Crystal record: Ba2Sr2Pd (P4/mmm)

Ba2Sr2Pd was derived from Ba2Sr2Cu (P4/mmm) by replacing Cu by Pd.

The geometry is from r2SCAN (our DFT code, 500 eV cutoff) under symmetry constraints. Values from PBEsol (our DFT code) follow a separate relaxation.

Computing times, on virtual CPUs of a shared AMD EPYC server
Method | k-points | One run
r2SCAN (our DFT code) | 6×6×6 | 61 s on 1 CPU
PBEsol (our DFT code) | 6×6×6 | 38 s on 1 CPU
rSCAN (GPAW) | 6×6×6 | not given
rMS-RPBEl (VASP) | 6×6×6 | not given
HSE06 (our DFT code) | 5×5×5 | 36 s on 4 CPUs
One run is the wall time to compute the 5-atom cell from scratch, at fixed geometry with those k-points, plus any analysis of its bands, orbitals and charges, which differs between methods.

The plasma energy is the unscreened one, from the bands' slopes on the Fermi surface, which was sampled on a fine grid of its own, and not on the k-mesh. It is not the plasmon's energy, which is shifted by transitions between bands. Among metals that have been measured, Drude fits to optical data mostly come within 10% of such values for simple and noble metals. They are up to about 40% lower for transition metals and their compounds, and lower still for strongly correlated ones. The mean over directions is a root mean square. The resistivity is only the part that phonons cause in a perfect, ordered crystal, by the Boltzmann equation with harmonic phonons and no thermal expansion. In tests, half of 74 compounds measured 1.1 to 2 times r2SCAN's value, or 1.2 to 2.1 times PBEsol's, in part from their defects. A quarter measured more, carbides often several times as much, and a few about a third less than was computed. The mean over directions is the inverse of the mean conductivity, and is near a polycrystal's value.

data_Ba2Sr2Pd
_symmetry_space_group_name_H-M 'P4/mmm'
_symmetry_Int_Tables_number 123
_cell_length_a 6.207
_cell_length_b 6.207
_cell_length_c 6.332
_cell_angle_alpha 90
_cell_angle_beta 90
_cell_angle_gamma 90
loop_
_atom_site_label
_atom_site_fract_x
_atom_site_fract_y
_atom_site_fract_z
Pd1 0 0 0.5
Sr1 0 0.5 0.5
Ba1 0 0 0
Ba2 0.5 0.5 0

Formation energy (eV/atom): r2SCAN gives −0.271, PBEsol gives −0.240
Volume per atom (Å³): r2SCAN gives 48.79, PBEsol gives 45.75
Resistivity from phonons at 300 K (mean over directions), in μΩ cm: r2SCAN gives 35.4, PBEsol gives 37.3
Drude plasma energy (mean over directions), in eV: r2SCAN gives 2.48, PBEsol gives 2.53

It has no band gap in r2SCAN. It has none in HSE06 either.

At 0 K, r2SCAN finds no imaginary vibration in a supercell of 40 atoms.